Mn3Ag2Zn5 (P4/mmm)

The starting structure is that of MnZn (Pm-3m), with 2/5 of the Mn replaced by Ag in one ordered arrangement.

How was it computed?
PBEsol: plane-wave DFT (GPAW), gave the structure
MACE-MPA-0: machine-learned potential, relaxed for itself
rSCAN: meta-GGA DFT (VASP), at the PBEsol geometry

Computing times, on virtual CPUs of a shared Intel Xeon server
Method | k-points | One run
PBEsol (GPAW) | 11×11×2 | 2.6 min on 8 CPUs
rSCAN (VASP) | 11×11×2 | not given
MACE-MPA-0 | n/a | under 1 s on 1 CPU
One run is the wall time to compute the 10-atom cell from scratch, at fixed geometry with those k-points, plus any analysis of its bands, orbitals and charges, which differs between methods.

The formation energy's elemental references include antiferromagnetic fcc Mn. The density of states is a broadened average over interpolated bands, and can be 20% or more from the value at the Fermi level itself. Bulk Mn3Ag2Zn5 was computed with parallel spins. At its relaxed geometry under PBEsol, one antiparallel start ends about 45 meV per magnetic atom higher, and no other order was tried.

Where are the atoms?
The crystal is tetragonal (P4/mmm). Its primitive cell in extended XYZ format, in Å:
10
Lattice="2.7634 0 0 0 2.7634 0 0 0 17.9595" pbc="T T T"
Mn 0 0 0
Mn 0 0 3.391
Mn 0 0 14.568
Zn 1.382 1.382 1.691
Zn 1.382 1.382 5.06
Zn 1.382 1.382 8.98
Zn 1.382 1.382 12.899
Zn 1.382 1.382 16.268
Ag 0 0 7.028
Ag 0 0 10.932

What is known of its stability?
At 0 K, MACE-MPA-0 finds no imaginary vibration in a supercell of 40 atoms. In PBEsol it is unstable against its elements.

What does the calculation predict?
Property | Method and value
Formation energy (eV/atom) | PBEsol gives 0.040, MACE-MPA-0 gives −0.006
Spin moment per atom (μB) | PBEsol gives 0.82, rSCAN gives 0.96
Volume per atom (Å³) | PBEsol gives 13.71, MACE-MPA-0 gives 14.63
Bulk modulus (GPa) | MACE-MPA-0 gives 91
Density of states at E_F (states/eV per atom) | PBEsol gives 0.53, rSCAN gives 0.43

It has no band gap in PBEsol, and the states at the Fermi level are mainly Mn d.